Relaxed structures from a DFT study of Ge on Si's site in Si2CN4 (Aea2)

They can include metastable forms and reference structures, such as a clean host or a free molecule. Learned potentials proposed many of the starting structures, and made any amorphous part.

A periodic cell (C24GeN96Si47, charge -1, atomic moments summing to 0.7 μB), relaxed in r2SCAN:
168
Lattice="0 -13.9259 0 0 0 -14.5487 10.9346 -6.963 -7.2743" pbc="T T T"
N 10.869 -8.23 -21.553
N 10.225 -17.11 -21.053
C 10.906 -7.159 -20.96
Si 7.652 -18.095 -19.403
Si 10.403 -16.79 -19.399
Si 8.749 -9.796 -19.413
C 8.168 -6.986 -19.164
N 10.723 -15.151 -19.082
C 10.915 -13.964 -19.114
N 8.416 -8.166 -19.148
N 7.892 -5.815 -19.116
N 7.521 -10.75 -18.657
N 10.257 -10.169 -18.659
N 8.888 -17.168 -18.636
Si 8.729 -16.769 -16.979
Si 7.675 -11.117 -16.984
Si 4.935 -9.791 -16.972
Si 10.41 -9.785 -16.991
Si 5.987 -4.146 -16.979
C 8.197 -13.942 -16.758
N 8.345 -15.138 -16.73
N 8.047 -12.746 -16.727
N 5.302 -8.161 -16.704
N 10.775 -8.158 -16.731
C 5.454 -6.965 -16.738
N 5.603 -5.769 -16.71
N 7.502 -17.722 -16.225
N 10.243 -17.112 -16.224
N 6.165 -10.754 -16.233
N 3.436 -10.184 -16.232
N 8.896 -10.15 -16.237
N 4.773 -3.178 -16.227
Si 7.658 -18.072 -14.552
Si 4.917 -16.755 -14.551
Si 10.396 -16.745 -14.556
Si 6.001 -11.108 -14.555
Si 8.733 -9.785 -14.563
Si 2.204 -4.213 -14.559
Ge 0.425 -11.495 -14.542
Si 3.223 -9.875 -14.545
N 5.275 -15.124 -14.28
N 10.758 -15.113 -14.294
C 5.451 -13.931 -14.317
C 10.922 -13.92 -14.321
N 5.632 -12.739 -14.294
N 2.82 -8.241 -14.293
N 8.35 -8.161 -14.3
C 2.71 -7.042 -14.333
C 8.191 -6.966 -14.322
N 2.603 -5.837 -14.316
N 8.032 -5.772 -14.282
N 6.147 -17.71 -13.803
N 8.877 -17.103 -13.813
N 2.098 -10.906 -13.778
N 7.52 -10.752 -13.808
N 4.785 -10.141 -13.815
N 10.247 -10.131 -13.807
N 0.682 -3.89 -13.811
N 3.41 -3.22 -13.807
N 0.045 -13.017 -13.194
Si 8.723 -16.737 -12.138
Si 2.219 -11.159 -12.101
Si 7.672 -11.096 -12.129
Si 4.929 -9.777 -12.141
Si 10.403 -9.766 -12.13
Si 0.533 -4.197 -12.126
Si 5.99 -4.135 -12.127
Si 3.246 -2.826 -12.141
C 10.924 -20.87 -11.901
N 2.842 -15.131 -11.909
N 8.32 -15.115 -11.886
C 8.181 -13.919 -11.902
N 8.038 -12.722 -11.862
N 5.307 -8.147 -11.881
N 10.77 -8.14 -11.874
C 5.459 -6.953 -11.899
N 5.611 -5.757 -11.856
C 2.755 -13.931 -11.81
N 0.164 -5.807 -11.798
N 2.686 -12.736 -11.643
N 7.507 -17.705 -11.381
N 10.24 -17.072 -11.405
N 0.716 -10.737 -11.352
N 6.157 -10.735 -11.385
N 3.425 -10.126 -11.379
N 8.891 -10.132 -11.38
N 2.049 -3.809 -11.381
N 4.77 -3.163 -11.386
Si 7.667 -18.064 -9.702
Si 4.928 -16.733 -9.71
Si 10.406 -16.743 -9.711
Si 0.54 -11.107 -9.697
Si 6.005 -11.096 -9.711
Si 3.269 -9.777 -9.708
Si 8.739 -9.777 -9.697
Si 2.204 -4.145 -9.703
N 10.69 -15.094 -9.458
C 0.005 -13.926 -9.47
C 5.458 -13.912 -9.475
C 10.881 -13.908 -9.483
C 2.742 -6.958 -9.451
C 8.179 -6.964 -9.472
N 5.288 -15.106 -9.449
N 0.168 -12.734 -9.407
N 5.629 -12.721 -9.44
N 2.901 -8.151 -9.423
N 8.334 -8.159 -9.444
N 2.587 -5.762 -9.411
N 8.011 -5.771 -9.445
N 6.147 -17.695 -8.96
N 8.891 -17.12 -8.953
N 7.52 -10.753 -8.959
N 4.789 -10.131 -8.962
N 10.251 -10.135 -8.953
N 0.69 -3.785 -8.954
N 3.414 -3.163 -8.958
N 2.053 -10.739 -8.946
Si 8.744 -16.767 -7.268
Si 2.207 -11.093 -7.275
Si 7.673 -11.123 -7.284
Si 4.948 -9.775 -7.288
Si 10.43 -9.81 -7.265
Si 0.528 -4.138 -7.28
Si 5.989 -4.135 -7.284
Si 3.26 -2.809 -7.281
C 8.171 -13.949 -7.055
C 5.455 -6.953 -7.055
N 2.88 -15.112 -7.012
N 8.311 -15.144 -7.028
C 2.73 -13.915 -7.039
N 8.019 -12.751 -7.022
N 2.581 -12.72 -7.004
N 5.319 -8.151 -7.015
N 0.148 -5.762 -7.014
N 5.585 -5.756 -7.035
N 7.5 -17.732 -6.53
N 0.688 -10.735 -6.535
N 6.159 -10.746 -6.534
N 8.897 -10.174 -6.533
N 3.434 -10.126 -6.542
N 2.044 -3.781 -6.534
N 4.774 -3.163 -6.53
Si 4.927 -16.735 -4.851
Si 0.532 -11.086 -4.855
Si 6.005 -11.097 -4.857
Si 3.28 -9.776 -4.866
Si 2.198 -4.138 -4.856
N 5.288 -15.106 -4.591
C 5.455 -13.913 -4.619
N 0.139 -12.712 -4.601
N 5.619 -12.72 -4.587
N 2.895 -8.153 -4.593
C 2.731 -6.959 -4.623
N 2.565 -5.765 -4.595
N 2.075 -10.765 -4.151
N 6.144 -17.694 -4.101
N 4.794 -10.123 -4.11
N 0.686 -3.771 -4.108
N 3.414 -3.177 -4.104
Si 2.197 -11.105 -2.462
Si 0.524 -4.142 -2.431
Si 3.254 -2.825 -2.423
N 2.879 -15.132 -2.161
C 2.71 -13.938 -2.204
N 2.543 -12.746 -2.191
N 0.122 -5.752 -2.179
N 0.715 -10.7 -1.779
N 2.048 -3.816 -1.684

A periodic cell (C12GeN48Si23, charge -2), relaxed in r2SCAN:
84
Lattice="10.9346 0 0 5.4673 -6.963 -7.2743 5.4673 6.963 -7.2743" pbc="T T T"
C 16.381 0.043 -14.323
C 19.122 0.008 -11.898
N 18.955 1.201 -11.882
N 19.274 -1.186 -11.845
N 13.894 -1.112 -11.819
C 13.657 0.074 -11.786
N 13.432 1.253 -11.658
Si 7.696 -4.226 -9.741
Si 13.151 -4.093 -9.662
Si 10.37 -2.804 -9.68
Si 16.907 2.743 -9.677
Si 11.425 2.872 -9.7
Si 8.672 4.124 -9.653
Si 14.201 4.164 -9.67
Si 15.942 -2.942 -9.625
N 10.661 -1.148 -9.473
C 10.881 0.038 -9.475
N 16.398 -1.306 -9.397
C 16.473 -0.104 -9.438
N 16.558 1.105 -9.432
N 11.091 1.226 -9.424
N 17.11 -4.025 -9.028
N 11.629 -3.718 -8.925
N 8.873 -3.227 -8.934
N 14.39 -3.185 -8.902
N 7.481 3.115 -8.906
N 12.936 3.243 -8.935
N 15.692 3.709 -8.923
N 10.195 3.789 -8.907
N 13.353 -1.147 -7.356
N 7.001 -6.533 -7.274
Si 8.671 -2.881 -7.251
Si 13.098 2.86 -7.264
Ge 5.839 -4.711 -7.182
Si 11.469 -4.088 -7.249
Si 14.168 -2.668 -7.245
C 13.418 0.045 -7.191
Si 7.666 2.785 -7.222
Si 15.874 4.108 -7.246
Si 10.357 4.183 -7.249
N 8.358 -1.21 -7.059
C 6.216 6.499 -7.121
N 11.111 -5.732 -7.027
C 8.236 -0.016 -7.025
N 13.463 1.239 -6.99
N 10.734 5.813 -7.016
N 8.141 1.19 -6.936
N 5.292 5.694 -6.904
N 7.513 -3.819 -6.48
N 12.975 -3.728 -6.499
N 10.234 -3.151 -6.506
N 6.135 3.086 -6.495
N 11.587 3.227 -6.51
N 8.847 3.828 -6.488
N 14.338 3.788 -6.523
N 15.608 -2.613 -6.446
Si 14.195 4.158 -4.856
Si 7.611 -4.089 -4.829
Si 13.128 -4.124 -4.839
Si 10.386 -2.82 -4.824
Si 4.858 -2.662 -4.811
Si 6.008 2.83 -4.803
Si 11.453 2.842 -4.836
Si 8.738 4.212 -4.804
C 10.946 -0.001 -4.619
N 11.077 1.197 -4.641
N 10.816 -1.2 -4.548
N 5.733 1.207 -4.487
C 5.455 0.044 -4.342
N 11.59 -3.823 -4.077
N 6.096 -3.695 -4.086
N 8.863 -3.13 -4.072
N 5.196 -1.114 -4.123
N 12.98 3.193 -4.131
N 7.508 3.258 -4.059
N 4.766 3.79 -4.084
N 10.238 3.787 -4.068
N 3.376 -3.185 -4.036
N 2.851 1.151 -2.514
C 2.806 -0.037 -2.309
C 8.223 0.031 -2.165
N 7.993 1.214 -2.182
N 2.784 -1.231 -2.113
N 8.449 -1.153 -2.103

A periodic cell (C24GeN96Si47, charge -2), relaxed in r2SCAN:
168
Lattice="0 -13.9259 0 0 0 -14.5487 10.9346 -6.963 -7.2743" pbc="T T T"
N 10.76 -8.228 -21.499
N 10.156 -16.543 -21.02
Si 7.687 -18.038 -19.395
Si 10.341 -16.571 -19.386
Si 8.744 -9.755 -19.422
C 8.202 -6.943 -19.175
N 8.346 -8.141 -19.135
N 8.038 -5.75 -19.139
C 10.912 -13.869 -18.898
N 10.665 -15.029 -18.679
N 7.527 -10.728 -18.66
N 10.253 -10.115 -18.658
N 8.854 -17.074 -18.598
Si 7.689 -11.1 -16.99
Si 4.924 -9.82 -16.978
Si 10.405 -9.741 -16.987
Si 5.996 -4.171 -16.968
Si 8.698 -16.732 -16.941
C 10.917 -20.838 -16.763
C 8.182 -13.926 -16.705
N 8.105 -12.722 -16.743
N 5.305 -8.19 -16.725
N 10.767 -8.112 -16.722
C 5.467 -6.997 -16.75
N 5.631 -5.802 -16.717
N 8.253 -15.126 -16.599
N 7.498 -17.733 -16.198
N 10.219 -17.078 -16.202
N 6.17 -10.768 -16.239
N 3.42 -10.202 -16.242
N 8.895 -10.118 -16.228
N 4.77 -3.218 -16.217
N 1.538 -13.505 -14.63
Si 6.001 -11.115 -14.56
Si 3.214 -9.861 -14.56
Si 7.659 -18.067 -14.523
Si 4.922 -16.757 -14.549
Si 10.388 -16.735 -14.535
C 0.751 -14.393 -14.461
Ge 0.392 -11.702 -14.491
Si 8.736 -9.778 -14.549
Si 2.212 -4.195 -14.538
N 5.31 -15.133 -14.299
N 10.76 -15.104 -14.267
C 5.474 -13.939 -14.328
C 10.93 -13.913 -14.318
N 5.665 -12.75 -14.297
N 2.919 -8.194 -14.34
N 8.364 -8.154 -14.268
C 2.775 -7.001 -14.334
C 8.199 -6.96 -14.286
N 2.661 -5.796 -14.273
N 8.036 -5.767 -14.242
N 6.142 -17.717 -13.78
N 8.877 -17.094 -13.778
N 2.061 -10.802 -13.789
N 7.521 -10.752 -13.809
N 4.787 -10.146 -13.827
N 10.249 -10.138 -13.798
N 0.685 -3.875 -13.804
N 3.407 -3.174 -13.797
Si 4.919 -9.785 -12.153
Si 8.748 -16.753 -12.09
Si 2.147 -11.064 -12.138
Si 7.669 -11.106 -12.13
Si 10.416 -9.799 -12.115
Si 0.545 -4.13 -12.115
Si 5.994 -4.139 -12.102
Si 3.267 -2.757 -12.131
N 2.944 -15.051 -11.881
C 8.212 -13.926 -11.875
N 8.045 -12.731 -11.858
N 5.319 -8.158 -11.885
C 5.467 -6.962 -11.891
N 8.38 -15.118 -11.838
C 2.706 -13.865 -11.834
N 10.822 -8.184 -11.844
N 5.621 -5.766 -11.836
N 0.233 -5.736 -11.758
N 2.478 -12.689 -11.692
N 7.51 -17.704 -11.355
N 10.251 -17.14 -11.364
N 6.149 -10.746 -11.392
N 0.641 -10.641 -11.39
N 3.412 -10.117 -11.385
N 8.89 -10.142 -11.383
N 2.05 -3.712 -11.369
N 4.776 -3.162 -11.37
Si 7.697 -18.061 -9.673
Si 4.942 -16.73 -9.696
Si 5.998 -11.089 -9.713
Si 0.501 -11.042 -9.734
Si 3.262 -9.757 -9.719
Si 8.753 -9.794 -9.699
Si 2.204 -4.108 -9.707
Si 10.484 -16.886 -9.647
N 5.253 -15.091 -9.46
C 5.455 -13.905 -9.471
N 0.13 -12.681 -9.461
C 8.22 -6.97 -9.466
C 2.743 -6.931 -9.475
N 2.561 -5.739 -9.454
N 10.929 -15.244 -9.439
N 5.649 -12.716 -9.424
N 8.416 -8.161 -9.444
N 2.933 -8.12 -9.431
N 8.01 -5.784 -9.447
N 2.023 -10.697 -8.968
N 7.504 -10.726 -8.96
N 10.244 -10.231 -8.955
N 4.777 -10.127 -8.966
N 0.691 -3.741 -8.953
N 6.17 -17.68 -8.942
N 8.933 -17.138 -8.927
N 3.431 -3.169 -8.941
N 7.892 -15.092 -7.389
Si 8.717 -16.609 -7.271
Si 2.192 -11.079 -7.302
Si 7.671 -11.101 -7.283
Si 4.941 -9.761 -7.293
Si 10.419 -9.821 -7.277
Si 0.534 -4.126 -7.285
Si 6.025 -4.108 -7.261
Si 3.27 -2.804 -7.269
C 7.977 -13.905 -7.208
C 2.734 -13.906 -7.066
N 2.579 -12.711 -7.062
C 5.482 -6.937 -7.057
N 2.888 -15.102 -7.016
N 8.043 -12.713 -6.99
N 5.319 -8.133 -7.035
N 0.168 -5.756 -7.035
N 5.639 -5.743 -7.024
N 3.424 -10.122 -6.556
N 7.525 -17.665 -6.511
N 0.682 -10.739 -6.538
N 6.153 -10.728 -6.538
N 8.889 -10.15 -6.535
N 2.044 -3.771 -6.527
N 4.779 -3.165 -6.517
Si 0.54 -11.109 -4.859
Si 6.019 -11.106 -4.865
Si 3.278 -9.793 -4.873
Si 2.202 -4.157 -4.856
Si 4.935 -16.753 -4.835
N 0.19 -12.757 -4.663
N 5.287 -15.121 -4.571
C 5.488 -13.932 -4.621
N 5.693 -12.745 -4.615
N 2.941 -8.16 -4.606
C 2.764 -6.971 -4.642
N 2.596 -5.778 -4.624
C 0.036 -0.024 -4.639
N 2.06 -10.743 -4.155
N 6.15 -17.722 -4.092
N 4.788 -10.162 -4.115
N 0.682 -3.837 -4.102
N 3.42 -3.206 -4.101
N 2.889 -12.775 -2.551
Si 2.241 -11.202 -2.487
C 2.876 -13.965 -2.366
Si 0.53 -4.235 -2.422
Si 3.252 -2.858 -2.421
N 2.9 -15.162 -2.196
C 0.091 -7.082 -2.196
N 0.196 -5.873 -2.189
N 0.719 -11.002 -1.785
N 2.043 -3.84 -1.674

A periodic cell (C24GeN96Si47, charge -2), relaxed in r2SCAN:
168
Lattice="0 -13.9259 0 0 0 -14.5487 10.9346 -6.963 -7.2743" pbc="T T T"
N 10.721 -8.153 -21.487
N 10.219 -17.147 -21.079
Si 10.381 -16.759 -19.457
Si 7.648 -18.115 -19.381
Si 8.736 -9.786 -19.426
N 10.676 -15.101 -19.159
C 10.91 -13.92 -19.174
N 8.335 -8.175 -19.124
C 8.134 -6.984 -19.111
N 7.884 -5.811 -18.951
N 10.243 -10.149 -18.655
N 8.882 -17.147 -18.646
N 7.525 -10.758 -18.65
Si 8.734 -16.746 -16.992
Si 7.684 -11.092 -16.974
Si 10.403 -9.753 -16.996
Si 4.954 -9.748 -16.992
Si 5.973 -4.111 -16.963
N 5.376 -8.121 -16.782
N 8.365 -15.109 -16.739
C 8.21 -13.914 -16.741
N 8.055 -12.718 -16.678
N 10.777 -8.125 -16.742
C 5.467 -6.92 -16.74
N 5.554 -5.719 -16.637
N 7.498 -17.682 -16.226
N 10.247 -17.092 -16.228
N 6.172 -10.714 -16.233
N 3.444 -10.088 -16.246
N 8.898 -10.112 -16.227
N 4.764 -3.114 -16.235
Si 7.647 -18.026 -14.553
Si 4.914 -16.667 -14.565
Si 10.404 -16.734 -14.555
Si 6.008 -11.036 -14.551
Si 3.279 -9.729 -14.558
Si 8.749 -9.745 -14.553
Ge 0.503 -11.665 -14.506
Si 2.204 -4.094 -14.542
N 2.995 -8.063 -14.384
N 10.775 -15.1 -14.304
N 5.302 -15.042 -14.314
C 10.927 -13.904 -14.331
C 5.455 -13.847 -14.316
N 5.616 -12.654 -14.255
N 8.379 -8.115 -14.294
C 2.808 -6.879 -14.334
C 8.184 -6.925 -14.315
N 7.987 -5.736 -14.276
N 2.644 -5.687 -14.223
N 6.137 -17.63 -13.818
N 8.887 -17.086 -13.81
N 2.137 -10.658 -13.775
N 7.537 -10.717 -13.81
N 10.261 -10.105 -13.801
N 4.838 -10.025 -13.814
N 0.687 -3.782 -13.809
N 3.406 -3.084 -13.803
Si 8.737 -16.733 -12.127
Si 7.676 -11.087 -12.137
Si 2.229 -11.016 -12.149
Si 10.414 -9.778 -12.112
Si 4.959 -9.715 -12.127
Si 0.534 -4.139 -12.141
Si 5.971 -4.078 -12.15
Si 3.244 -2.736 -12.122
N 5.545 -5.699 -11.954
N 8.381 -15.099 -11.891
C 8.198 -13.91 -11.908
C 2.731 -13.847 -11.852
N 8.012 -12.719 -11.873
C 5.453 -6.899 -11.909
N 2.898 -15.045 -11.809
N 2.581 -12.654 -11.808
N 10.797 -8.157 -11.836
N 5.352 -8.098 -11.808
N 0.205 -5.769 -11.843
N 7.483 -17.662 -11.398
N 10.241 -17.106 -11.386
N 0.709 -10.679 -11.379
N 6.168 -10.707 -11.389
N 8.904 -10.156 -11.38
N 3.457 -10.074 -11.358
N 2.043 -3.739 -11.382
N 4.764 -3.119 -11.38
Si 7.64 -18.129 -9.741
Si 10.41 -16.831 -9.672
Si 4.94 -16.734 -9.697
Si 0.548 -11.067 -9.724
Si 6.002 -11.102 -9.722
Si 8.737 -9.826 -9.693
Si 3.294 -9.746 -9.689
N 7.844 -5.872 -9.744
Si 2.199 -4.111 -9.714
C 8.1 -7.036 -9.588
C 10.914 -13.981 -9.46
C 0.015 -13.894 -9.493
C 5.447 -13.92 -9.479
N 5.562 -12.721 -9.511
N 8.304 -8.22 -9.47
N 2.563 -5.74 -9.454
N 10.664 -15.159 -9.419
N 5.325 -15.117 -9.387
N 0.19 -12.702 -9.448
N 2.941 -8.119 -9.379
C 2.753 -6.93 -9.45
N 6.139 -17.729 -8.957
N 8.885 -17.249 -8.96
N 7.52 -10.816 -8.96
N 2.058 -10.707 -8.955
N 0.688 -3.751 -8.957
N 3.417 -3.155 -8.954
N 10.241 -10.197 -8.948
N 4.807 -10.126 -8.948
Si 8.741 -16.86 -7.279
Si 7.676 -11.187 -7.279
Si 2.211 -11.076 -7.283
Si 4.975 -9.787 -7.272
Si 10.397 -9.747 -7.266
Si 5.979 -4.159 -7.275
Si 0.528 -4.118 -7.285
Si 3.257 -2.803 -7.278
N 8.283 -15.213 -7.151
C 8.146 -14.02 -7.107
C 2.731 -13.904 -7.053
N 9.081 -6.321 -7.099
N 2.877 -15.101 -7.02
N 7.992 -12.821 -7.013
N 2.586 -12.708 -7.029
N 5.384 -8.177 -6.974
C 9.85 -7.224 -7.041
C 5.466 -6.974 -7.038
N 5.517 -5.77 -7.042
N 0.144 -5.745 -7.025
N 7.463 -17.739 -6.497
N 6.156 -10.799 -6.533
N 0.696 -10.724 -6.532
N 8.878 -10.221 -6.529
N 3.442 -10.119 -6.545
N 2.04 -3.772 -6.53
N 4.764 -3.169 -6.532
Si 4.926 -16.738 -4.856
Si 3.289 -9.772 -4.869
Si 2.2 -4.135 -4.853
Si 0.546 -11.088 -4.848
Si 6.014 -11.11 -4.849
N 5.285 -15.108 -4.604
C 0.026 -13.924 -4.619
C 5.459 -13.916 -4.604
N 0.196 -12.733 -4.633
N 2.926 -8.142 -4.605
C 2.763 -6.95 -4.635
N 2.603 -5.756 -4.61
N 5.627 -12.725 -4.54
N 6.13 -17.696 -4.089
N 2.079 -10.738 -4.137
N 4.803 -10.123 -4.119
N 0.686 -3.805 -4.101
N 3.406 -3.156 -4.109
Si 2.22 -11.075 -2.439
Si 0.532 -4.185 -2.416
Si 3.237 -2.786 -2.433
N 2.842 -15.098 -2.175
C 2.771 -13.892 -2.219
N 2.723 -12.689 -2.222
N 0.227 -5.832 -2.182
N 0.709 -10.813 -1.76
N 2.049 -3.783 -1.681

A periodic cell (C12GeN48Si23), relaxed in HSE06:
84
Lattice="10.9346 0 0 5.4673 -6.963 -7.2743 5.4673 6.963 -7.2743" pbc="T T T"
C 10.897 -0.058 -14.261
C 16.389 0.015 -14.33
N 13.823 -1.175 -11.899
N 19.303 -1.183 -11.895
C 13.672 0.014 -11.858
C 19.135 0.004 -11.901
N 18.96 1.188 -11.854
N 13.52 1.2 -11.765
Si 7.695 -4.168 -9.728
Si 13.147 -4.137 -9.701
Si 10.407 -2.806 -9.703
Si 15.88 -2.833 -9.719
Si 11.464 2.832 -9.706
Si 16.935 2.787 -9.714
Si 8.714 4.129 -9.688
Si 14.215 4.156 -9.695
C 10.928 0.014 -9.471
C 16.425 -0.032 -9.474
N 16.565 1.156 -9.476
N 10.75 -1.171 -9.445
N 16.287 -1.223 -9.419
N 11.103 1.2 -9.445
N 17.084 -3.858 -9.037
N 11.635 -3.763 -8.952
N 8.895 -3.191 -8.954
N 12.975 3.207 -8.957
N 15.716 3.736 -8.955
N 10.24 3.788 -8.953
N 14.374 -3.184 -8.944
N 7.51 3.142 -8.947
Ge 5.96 -4.19 -7.26
Si 11.471 -4.134 -7.278
Si 8.744 -2.835 -7.274
Si 14.175 -2.779 -7.278
Si 7.684 2.787 -7.272
Si 13.146 2.845 -7.285
Si 15.902 4.104 -7.29
Si 10.402 4.158 -7.282
N 13.707 -1.17 -7.074
C 13.625 0.027 -7.074
N 5.432 5.713 -7.098
N 11.076 -5.759 -7.029
N 8.305 -1.221 -7.023
C 8.202 -0.026 -7.043
N 8.094 1.168 -7.012
N 13.534 1.221 -7.027
N 10.764 5.79 -7.034
N 5.405 -5.832 -6.794
N 7.584 -3.845 -6.503
N 12.987 -3.787 -6.529
N 10.267 -3.151 -6.529
N 15.683 -3.057 -6.499
N 6.165 3.128 -6.524
N 11.633 3.204 -6.535
N 8.889 3.783 -6.536
N 14.378 3.801 -6.54
Si 13.141 -4.147 -4.854
Si 11.472 2.832 -4.864
Si 8.733 4.158 -4.865
Si 14.212 4.153 -4.866
Si 7.69 -4.142 -4.821
Si 4.921 -2.781 -4.818
Si 10.417 -2.8 -4.85
Si 6.009 2.819 -4.842
N 10.807 -1.177 -4.585
C 10.947 0.013 -4.629
N 11.087 1.204 -4.623
N 5.266 -1.164 -4.48
C 5.456 0.017 -4.544
N 5.642 1.2 -4.548
N 6.158 -3.763 -4.109
N 11.625 -3.786 -4.107
N 3.413 -3.185 -4.086
N 8.901 -3.15 -4.097
N 7.521 3.196 -4.1
N 12.999 3.174 -4.124
N 4.789 3.797 -4.107
N 10.25 3.803 -4.122
N 2.842 -1.213 -2.15
C 2.731 -0.021 -2.193
C 8.229 0.01 -2.184
N 2.617 1.173 -2.183
N 8.039 1.193 -2.184
N 8.423 -1.173 -2.133

A periodic cell (C12GeN48Si23, charge -1, net moment 1 μB), relaxed in HSE06:
84
Lattice="10.9346 0 0 5.4673 -6.963 -7.2743 5.4673 6.963 -7.2743" pbc="T T T"
C 16.372 0.025 -14.353
C 10.944 -0.178 -13.722
N 11.003 0.924 -13.242
N 13.764 -1.163 -11.96
N 19.389 -1.17 -11.904
C 19.115 -0.002 -11.915
N 18.815 1.158 -11.873
C 13.693 0.03 -11.842
N 13.632 1.218 -11.666
Si 7.678 -4.127 -9.75
Si 13.173 -4.119 -9.712
Si 10.42 -2.813 -9.723
Si 15.896 -2.777 -9.727
Si 11.489 2.835 -9.708
Si 16.94 2.858 -9.721
Si 8.742 4.139 -9.712
Si 14.216 4.172 -9.703
N 10.744 -1.165 -9.497
N 16.177 -1.124 -9.484
C 10.937 0.018 -9.497
C 16.369 0.056 -9.5
N 16.549 1.241 -9.462
N 11.122 1.202 -9.435
N 17.135 -3.703 -9.065
N 11.658 -3.747 -8.968
N 8.925 -3.216 -8.971
N 14.385 -3.159 -8.965
N 7.524 3.177 -8.96
N 13.003 3.191 -8.954
N 10.261 3.796 -8.959
N 15.733 3.82 -8.964
Ge 5.91 -4.484 -7.28
Si 11.468 -4.117 -7.298
Si 8.698 -2.888 -7.289
Si 14.222 -2.815 -7.281
Si 7.694 2.769 -7.296
Si 13.162 2.83 -7.283
Si 15.925 4.133 -7.279
Si 10.406 4.159 -7.289
N 11.071 -5.751 -7.085
N 8.255 -1.254 -7.062
N 13.783 -1.186 -7.061
C 8.192 -0.057 -7.096
C 13.652 0.004 -7.062
N 8.132 1.145 -7.083
N 13.509 1.196 -7.01
N 5.457 5.707 -7.019
N 10.733 5.801 -7.024
N 7.572 -3.913 -6.512
N 12.983 -3.786 -6.543
N 15.702 -3.164 -6.516
N 10.254 -3.144 -6.549
N 6.169 3.078 -6.545
N 11.644 3.215 -6.547
N 8.894 3.767 -6.548
N 14.394 3.783 -6.55
Si 13.133 -4.147 -4.866
Si 4.945 -2.843 -4.862
Si 10.408 -2.769 -4.875
Si 6.031 2.784 -4.855
Si 11.474 2.874 -4.867
Si 8.731 4.177 -4.884
Si 14.242 4.152 -4.884
Si 7.706 -4.16 -4.834
N 10.766 -1.128 -4.656
C 10.922 0.061 -4.654
N 5.23 -1.188 -4.586
C 5.472 -0.017 -4.582
N 11.071 1.25 -4.604
N 5.707 1.16 -4.518
N 13.016 3.191 -4.159
N 6.199 -3.741 -4.088
N 11.636 -3.717 -4.115
N 3.442 -3.237 -4.095
N 8.908 -3.129 -4.108
N 7.541 3.189 -4.117
N 4.811 3.768 -4.124
N 10.257 3.866 -4.146
N 2.902 -1.189 -2.228
N 8.347 -1.168 -2.161
C 2.718 -0.003 -2.25
C 8.215 0.024 -2.191
N 2.53 1.18 -2.226
N 8.074 1.214 -2.168

A periodic cell (C12GeN48Si23, charge -2), relaxed in HSE06:
84
Lattice="10.9346 0 0 5.4673 -6.963 -7.2743 5.4673 6.963 -7.2743" pbc="T T T"
C 16.371 0.027 -14.383
C 10.878 -0.407 -13.334
N 10.925 0.353 -12.438
N 13.805 -1.141 -11.975
N 19.208 -1.212 -11.871
C 19.048 -0.023 -11.916
C 13.717 0.053 -11.875
N 18.801 1.151 -11.902
N 13.688 1.244 -11.717
Si 7.654 -4.121 -9.757
Si 13.157 -4.101 -9.735
Si 10.4 -2.792 -9.739
Si 15.892 -2.777 -9.734
Si 11.488 2.828 -9.732
Si 16.925 2.879 -9.729
Si 8.741 4.145 -9.736
Si 14.21 4.187 -9.725
N 10.737 -1.155 -9.487
N 16.151 -1.108 -9.509
C 10.933 0.028 -9.493
C 16.355 0.07 -9.51
N 16.542 1.255 -9.46
N 11.125 1.209 -9.386
N 17.118 -3.705 -9.078
N 11.64 -3.738 -8.992
N 8.909 -3.206 -8.99
N 14.371 -3.153 -8.984
N 7.515 3.196 -8.977
N 12.999 3.203 -8.976
N 10.256 3.794 -8.983
N 15.724 3.85 -8.98
Ge 5.869 -4.645 -7.345
Si 11.463 -4.108 -7.319
Si 8.691 -2.878 -7.302
Si 14.223 -2.811 -7.292
Si 7.668 2.803 -7.307
Si 13.153 2.838 -7.303
Si 10.401 4.159 -7.313
Si 15.907 4.227 -7.292
N 11.054 -5.747 -7.118
N 8.312 -1.218 -7.099
N 13.73 -1.185 -7.098
C 8.188 -0.027 -7.112
C 13.621 0.007 -7.091
N 8.067 1.171 -7.079
N 5.362 5.811 -7.084
N 10.748 5.8 -7.058
N 13.499 1.202 -7.033
N 12.977 -3.789 -6.561
N 10.26 -3.134 -6.568
N 6.151 3.133 -6.565
N 11.632 3.218 -6.561
N 8.891 3.779 -6.565
N 14.375 3.786 -6.563
N 7.569 -3.876 -6.536
N 15.697 -3.137 -6.546
Si 13.131 -4.152 -4.884
Si 7.703 -4.143 -4.878
Si 4.946 -2.841 -4.905
Si 10.404 -2.773 -4.891
Si 6.006 2.816 -4.885
Si 11.462 2.868 -4.88
Si 8.728 4.195 -4.9
Si 14.207 4.15 -4.9
N 10.787 -1.136 -4.661
C 10.906 0.056 -4.672
N 5.254 -1.18 -4.583
C 5.461 -0.002 -4.605
N 5.662 1.186 -4.569
N 11.016 1.25 -4.64
N 13.012 3.144 -4.18
N 10.251 3.866 -4.159
N 6.194 -3.744 -4.113
N 11.631 -3.719 -4.13
N 3.44 -3.235 -4.116
N 8.901 -3.114 -4.127
N 7.522 3.212 -4.14
N 4.788 3.795 -4.141
N 2.917 -1.18 -2.25
N 8.301 -1.156 -2.206
C 2.709 0.004 -2.247
C 8.19 0.037 -2.223
N 2.513 1.185 -2.21
N 8.054 1.228 -2.203
